Relaxed structures: TiMnPdCd

Biaxial strain was applied to TiMnPdCd in the (010) plane. Positive strain is tensile. Indices refer to the conventional cell of the ordered crystal (Pmmm). On the tetragonal axes of the simpler crystal in which Pd and Mn aren't told apart, (010) is of the type {100}. The atoms and the rest of the lattice relaxed, so that the only stress is the imposed one.

TiMnPdCd (Pmmm), -1.5% biaxial strain in the (010) plane, spin-polarized, relaxed in PBEsol (Quantum ESPRESSO) (doubtful):
{"group": "Pmmm", "cell": {"a": 3.503, "b": 4.089, "c": 4.172}, "sites": [["Cd", "1g", 0, 0.5, 0.5], ["Mn", "1f", 0.5, 0.5, 0], ["Pd", "1d", 0.5, 0, 0.5], ["Ti", "1a", 0, 0, 0]]}

TiMnPdCd (Pmmm), -0.75% biaxial strain in the (010) plane, spin-polarized, relaxed in PBEsol (Quantum ESPRESSO) (doubtful):
{"group": "Pmmm", "cell": {"a": 3.529, "b": 4.056, "c": 4.204}, "sites": [["Cd", "1g", 0, 0.5, 0.5], ["Mn", "1f", 0.5, 0.5, 0], ["Pd", "1d", 0.5, 0, 0.5], ["Ti", "1a", 0, 0, 0]]}

TiMnPdCd (Pmmm), +0.75% biaxial strain in the (010) plane, spin-polarized, relaxed in PBEsol (Quantum ESPRESSO) (doubtful):
{"group": "Pmmm", "cell": {"a": 3.583, "b": 3.989, "c": 4.268}, "sites": [["Cd", "1g", 0, 0.5, 0.5], ["Mn", "1f", 0.5, 0.5, 0], ["Pd", "1d", 0.5, 0, 0.5], ["Ti", "1a", 0, 0, 0]]}

TiMnPdCd (Pmmm), +1.5% biaxial strain in the (010) plane, spin-polarized, relaxed in PBEsol (Quantum ESPRESSO) (doubtful):
{"group": "Pmmm", "cell": {"a": 3.609, "b": 3.954, "c": 4.299}, "sites": [["Cd", "1g", 0, 0.5, 0.5], ["Mn", "1f", 0.5, 0.5, 0], ["Pd", "1d", 0.5, 0, 0.5], ["Ti", "1a", 0, 0, 0]]}

TiMnPdCd (Pmmm), +1.5% biaxial strain in the (010) plane, other dimensions held, spin-polarized, relaxed in PBEsol (Quantum ESPRESSO) (doubtful):
{"group": "Pmmm", "cell": {"a": 3.609, "b": 4.023, "c": 4.299}, "sites": [["Cd", "1g", 0, 0.5, 0.5], ["Mn", "1f", 0.5, 0.5, 0], ["Pd", "1d", 0.5, 0, 0.5], ["Ti", "1a", 0, 0, 0]]}
